Relaxed structures: Ga6AlP6As

In Ga6AlP6As at 2 GPa, every P atom was replaced by N or Sb. Each began in the structure of Ga6AlP6As, and the atoms and the lattice relaxed at 2 GPa within its symmetry.

Ga6AlP6As (R3m), at 2 GPa, relaxed in r2SCAN (VASP):
{"group": "R3m", "cell": {"a": 3.85, "c": 66.005}, "sites": [["Al", "3a", 0, 0, 0.7139], ["As", "3a", 0, 0, 0.1785], ["Ga", "3a", 0, 0, 0.1417], ["Ga", "3a", 0, 0, 0.286], ["Ga", "3a", 0, 0, 0.4279], ["Ga", "3a", 0, 0, 0.5722], ["Ga", "3a", 0, 0, 0.8584], ["Ga", "3a", 0, 0, 0.9999], ["P", "3a", 0, 0, 0.0355], ["P", "3a", 0, 0, 0.3215], ["P", "3a", 0, 0, 0.4634], ["P", "3a", 0, 0, 0.6077], ["P", "3a", 0, 0, 0.7495], ["P", "3a", 0, 0, 0.8938]]}

Ga6AlN6As (R3m), at 2 GPa, relaxed in r2SCAN (VASP):
{"group": "R3m", "cell": {"a": 3.22, "c": 57.853}, "sites": [["Al", "3a", 0, 0, 0.2886], ["As", "3a", 0, 0, 0.8242], ["Ga", "3a", 0, 0, 0.1325], ["Ga", "3a", 0, 0, 0.4214], ["Ga", "3a", 0, 0, 0.5784], ["Ga", "3a", 0, 0, 0.7102], ["Ga", "3a", 0, 0, 0.8671], ["Ga", "3a", 0, 0, 0.9989], ["N", "3a", 0, 0, 0.099], ["N", "3a", 0, 0, 0.2561], ["N", "3a", 0, 0, 0.3878], ["N", "3a", 0, 0, 0.5444], ["N", "3a", 0, 0, 0.6765], ["N", "3a", 0, 0, 0.9649]]}

Ga6AlN6As (R3m), at 2 GPa, relaxed in PBEsol (VASP):
{"group": "R3m", "cell": {"a": 3.199, "c": 58.17}, "sites": [["Al", "3a", 0, 0, 0.7112], ["As", "3a", 0, 0, 0.1752], ["Ga", "3a", 0, 0, 0.0011], ["Ga", "3a", 0, 0, 0.1324], ["Ga", "3a", 0, 0, 0.2901], ["Ga", "3a", 0, 0, 0.4213], ["Ga", "3a", 0, 0, 0.5792], ["Ga", "3a", 0, 0, 0.8683], ["N", "3a", 0, 0, 0.0348], ["N", "3a", 0, 0, 0.3235], ["N", "3a", 0, 0, 0.4551], ["N", "3a", 0, 0, 0.6125], ["N", "3a", 0, 0, 0.7437], ["N", "3a", 0, 0, 0.9016]]}
